Crystal record: Te4As3PSe2 (Cm)

Te4As3PSe2 was derived from Te2As2S (R-3m) by replacing 25% of the As by P in an ordered pattern, then replacing S by Se.

rVV10: plane-wave DFT (our DFT code), gave the structure
HSE06+D3(BJ): hybrid DFT (VASP), at the rVV10 geometry
MACE-MPA-0+D3(BJ): machine-learned potential, relaxed for itself

Computing times, on virtual CPUs of a shared AMD EPYC server
Method | k-points | One run
rVV10 (our DFT code) | 6×4×6 | 2.5 min on 1 CPU
r2SCAN-L (VASP) | 6×4×6 | not given
r2SCAN+D3(BJ) (VASP) | 6×4×6 | not given
MN12-SX (VASP) | 4×2×4 | not given
HSE06+D3(BJ) (VASP) | 4×3×4 | not given
MACE-MPA-0+D3(BJ) | n/a | under 1 s on 1 CPU
One run is the wall time to compute the 10-atom cell from scratch, at fixed geometry with those k-points, plus any analysis of its bands, orbitals and charges, which differs between methods. Semilocal runs correct the energies, forces and stresses of HSE06+D3(BJ) (VASP) for a coarse k-mesh, and a single run's time leaves them out.

Spin-orbit coupling is left out of the properties listed below, though the crystal holds Te. The formation energy's elemental references include orthorhombic P. The HSE06+D3(BJ) k-mesh is coarse, which can put its gap about 0.05 eV off. The geometry comes from the rVV10 functional, which tends to make lattice constants too large, by up to about 3%.

data_Te4As3PSe2
_symmetry_space_group_name_H-M 'Cm'
_symmetry_Int_Tables_number 8
_cell_length_a 19.773
_cell_length_b 4.014
_cell_length_c 6.998
_cell_angle_alpha 90
_cell_angle_beta 97.09
_cell_angle_gamma 90
loop_
_atom_site_label
_atom_site_fract_x
_atom_site_fract_y
_atom_site_fract_z
Se1 0.9985 0 0.0046
Se2 0.5031 0 0.4947
P1 0.0993 0 0.6939
As1 0.5791 0 0.2025
As2 0.9195 0 0.3029
As3 0.4048 0 0.8065
Te1 0.3283 0 0.1125
Te2 0.827 0 0.6024
Te3 0.6713 0 0.8842
Te4 0.1692 0 0.3958

At 0 K, MACE-MPA-0+D3(BJ) finds no imaginary vibration in a supercell of 80 atoms.

Property | Method and value
Band gap (eV) | rVV10 gives 0.17, HSE06+D3(BJ) gives 0.55
Formation energy (eV/atom) | rVV10 gives −0.005, MACE-MPA-0+D3(BJ) gives −0.013
Volume per atom (Å³) | rVV10 gives 27.56, MACE-MPA-0+D3(BJ) gives 25.63
Bulk modulus (GPa) | MACE-MPA-0+D3(BJ) gives 33
Harmonic-mean electron mass (m_e) | HSE06+D3(BJ) gives 0.110